Crystal record: DyY2Si6 (R-3m)

DyY2Si6 was built from YSi2 (P6/mmm) by replacing 33.3% of the Y by La in an ordered pattern, then replacing La by Dy.

How was it computed?
PBEsol: plane-wave DFT (our DFT code), gave the structure
HSE06: hybrid DFT (our DFT code), at the PBEsol geometry

Computing times, on virtual CPUs of a shared AMD EPYC server
Method | k-points | One run
PBEsol (our DFT code) | 6×6×6 | 49 s on 1 CPU
HSE06 (our DFT code) | 6×6×6 | 6.5 min on 8 CPUs
One run is the wall time to compute the 9-atom cell from scratch, at fixed geometry with those k-points, plus any analysis of its bands, orbitals and charges, which differs between methods.

PBEsol: Without U the 4f levels lie too near the Fermi level. HSE06: An open 4f shell can settle in one of several states, which need not be the lowest. HSE06 tends to make a metal's bands too wide and its moments too large, so a GGA is often nearer to measurement. The density of states is a broadened average over interpolated bands, and can be 20% or more from the value at the Fermi level itself. Bulk DyY2Si6 was computed with parallel spins. At its relaxed geometry under PBEsol, the lower of two antiparallel starts ends within 15 meV per magnetic atom, so the true order is left open. A review of the runs doubts the density of states and spin moment per atom from WC (FLEUR), as the run may have ended in a false, metastable or unconverged electronic or spin state.

Where are the atoms?
The crystal is trigonal (R-3m). Its primitive cell in POSCAR format:
DyY2Si6
1.0
4.0526 0 3.8809
-2.0263 3.5097 3.8809
-2.0263 -3.5097 3.8809
Si Dy Y
6 1 2
Direct
0.1664 0.5 0.8336
0.5 0.8336 0.1664
0.8336 0.1664 0.5
0.5 0.1664 0.8336
0.8336 0.5 0.1664
0.1664 0.8336 0.5
0 0 0
0.3328 0.3328 0.3328
0.6672 0.6672 0.6672

What does the calculation predict?
Property | PBEsol | HSE06
Formation energy (eV/atom) | −0.643 | n/a
Spin moment per atom (μB) | 0.48 | 0.54
Volume per atom (Å³) | 18.40 | n/a
Density of states at E_F (states/eV per atom) | 1.10 | 0.52

It has no band gap in PBEsol, and the states at the Fermi level are mainly Dy f. It has none in HSE06 either. All-electron WC in the program FLEUR disagrees on the density of states at E_F, giving 3.08 states/eV per atom. r2SCAN-L in the program VASP has no result, as it failed a test of convergence.

What is known of its stability?
At 0 K, the machine-learned potential PET-OMat-S finds no imaginary vibration in a supercell of 72 atoms.